Relaxed structures: Au2Al

In Au2Al, one Al atom in 9 was replaced by Cr, Mo or Pd. All runs used one cell of 27 atoms, in which the atoms and the lattice relaxed.

Cr substituting for Al in Au2Al (I4/mmm), 1 in 9, spin-polarized, relaxed in r2SCAN:
{"group": "I4/mmm", "cell": {"a": 9.99, "c": 8.883}, "sites": [["Al", "8h", 0.1651, 0.1651, 0.5], ["Al", "8i", 0, 0.328, 0], ["Au", "4e", 0, 0, 0.3422], ["Au", "16m", 0.1689, 0.1689, 0.1568], ["Au", "16n", 0, 0.3346, 0.3452], ["Cr", "2a", 0, 0, 0]]}

Cr substituting for Al in Au2Al (I4/mmm), 1 in 9, spin-polarized, relaxed in PBEsol:
{"group": "I4/mmm", "cell": {"a": 9.963, "c": 8.766}, "sites": [["Al", "8h", 0.1657, 0.1657, 0.5], ["Al", "8i", 0, 0.3281, 0], ["Au", "4e", 0, 0, 0.3415], ["Au", "16m", 0.1678, 0.1678, 0.158], ["Au", "16n", 0, 0.3347, 0.3441], ["Cr", "2a", 0, 0, 0]]}

Mo substituting for Al in Au2Al (I4/mmm), 1 in 9, spin-polarized, relaxed in r2SCAN:
{"group": "I4/mmm", "cell": {"a": 10.153, "c": 8.635}, "sites": [["Al", "8h", 0.1653, 0.1653, 0.5], ["Al", "8i", 0, 0.3269, 0], ["Au", "4e", 0, 0, 0.3395], ["Au", "16m", 0.1687, 0.1687, 0.1608], ["Au", "16n", 0, 0.3355, 0.3428], ["Mo", "2a", 0, 0, 0]]}

Mo substituting for Al in Au2Al (I4/mmm), 1 in 9, spin-polarized, relaxed in PBEsol:
{"group": "I4/mmm", "cell": {"a": 10.103, "c": 8.574}, "sites": [["Al", "8h", 0.1656, 0.1656, 0.5], ["Al", "8i", 0, 0.3264, 0], ["Au", "4e", 0, 0, 0.3388], ["Au", "16m", 0.1682, 0.1682, 0.1617], ["Au", "16n", 0, 0.3356, 0.3422], ["Mo", "2a", 0, 0, 0]]}

Pd substituting for Al in Au2Al (I4/mmm), 1 in 9, relaxed in r2SCAN:
{"group": "I4/mmm", "cell": {"a": 9.842, "c": 9.152}, "sites": [["Al", "8h", 0.1641, 0.1641, 0.5], ["Al", "8i", 0, 0.3241, 0], ["Au", "4e", 0, 0, 0.3435], ["Au", "16m", 0.1713, 0.1713, 0.156], ["Au", "16n", 0, 0.3362, 0.3485], ["Pd", "2a", 0, 0, 0]]}

Pd substituting for Al in Au2Al (I4/mmm), 1 in 9, relaxed in PBEsol:
{"group": "I4/mmm", "cell": {"a": 9.827, "c": 9.022}, "sites": [["Al", "8h", 0.1648, 0.1648, 0.5], ["Al", "8i", 0, 0.3247, 0], ["Au", "4e", 0, 0, 0.3432], ["Au", "16m", 0.1704, 0.1704, 0.1573], ["Au", "16n", 0, 0.3361, 0.3473], ["Pd", "2a", 0, 0, 0]]}
